Monoclinic Y2Co3Ge5 from first principles

The starting structure is Materials Project mp-1189611.

Method
VASP relaxed the atoms and the lattice in PBE, with PBE PAW potentials (Co, Ge_d, Y_sv), a 520 eV cutoff, Gaussian smearing of 0.1 eV and 4×4×5 k-points along the computed cell's own vectors. The spins are collinear and spin–orbit coupling is left out, so no moment has an orbital part. An atom's moment is the part within a sphere round it, so the atoms' moments needn't add up to the cell's. In a test, such moments on V to Ni lay typically 0.2 to 0.4 μB from measured ordered moments. In a test, a search of spin orders like the one below ended with antiparallel spins for three in four known antiferromagnets, and with parallel ones for seven in eight ferromagnets.

Computing times, on virtual CPUs of a shared server
Method | k-points | Work | Runs | Total CPU time
PBE (VASP) | 4×4×5 | 1 cell of 20 atoms, relaxed | 4 | 6.4 h
A total includes any relaxation, mostly from another method's geometry, and further runs for band edges, spin states, other properties or references, whose cells and meshes can differ.

The PBE formation energy is against the pure elements, each relaxed by the same method, and has no fitted corrections. In a test on known compounds, such values lay typically 0.05 eV per atom from measured enthalpies, and over 0.18 in one case of ten. It doesn't show whether the crystal is stable against other compounds.

Structure
The crystal is monoclinic, C2/c (No. 15), with a = 11.081 Å, b = 11.791 Å, c = 5.752 Å, β = 119.3°. These and the sites are of the conventional cell, and the computed one has 20 atoms.

Element | Site | Position | Spin moment in PBE (μB)
Co | 8f | 0.0992, 0.6397, 0.1197 | 0.05
Co | 4e | 0, 0.0043, 3/4 | 0.51
Ge | 8f | 0.1683, 0.0923, 0.1725 | 0.00
Ge | 4e | 0, 0.2160, 3/4 | 0.00
Ge | 4e | 0, 0.4911, 1/4 | 0.00
Ge | 4e | 0, 0.2293, 1/4 | 0.00
Y | 8f | 0.2332, 0.3609, 0.2328 | 0.00

Results
Net spin moment of the 20-atom cell: PBE gives 1.13 μB
Formation energy: PBE gives −0.588 eV/atom
Volume: PBE gives 16.38 Å³ per atom

In PBE the state given has parallel spins, and no gap or one of under 0.1 eV. Its spins started with sizes of 2.5 μB on Co. The crystal was first relaxed from a start with parallel spins, and one other pattern of signs was then tried at that geometry. The first state is the one given. The other had no atom with a moment of 0.1 μB or more, with a net moment of 0.00 μB for this cell, and lay 10 meV per atom of Co above it. An order that wasn't tried may lie lower. The relaxation kept the symmetry of the atoms and their starting spins. Any distortions of under 0.02 Å were then averaged out.